Relaxed structures: TaNb2CN2

In TaNb2CN2, every Ta atom was replaced by V or W. Each began in the structure of TaNb2CN2, and the atoms and the lattice relaxed within its symmetry.

TaNb2CN2 (C2), relaxed in PBEsol (VASP):
{"group": "C2", "cell": {"a": 6.422, "b": 5.128, "c": 4.114, "beta": 106.44}, "sites": [["C", "2a", 0, 0.9983, 0], ["N", "4c", 0.1683, 0.5009, 0.3351], ["Nb", "4c", 0.166, 0.3335, 0.8333], ["Ta", "2b", 0, 0.833, 0.5]]}

VNb2CN2 (C2), held on the lattice of TaNb2CN2, relaxed in PBEsol (VASP):
{"group": "C2", "cell": {"a": 6.422, "b": 5.128, "c": 4.114, "beta": 106.44}, "sites": [["C", "2a", 0, 0.9963, 0], ["N", "4c", 0.1674, 0.5016, 0.3336], ["Nb", "4c", 0.1689, 0.3337, 0.8296], ["V", "2b", 0, 0.8331, 0.5]]}
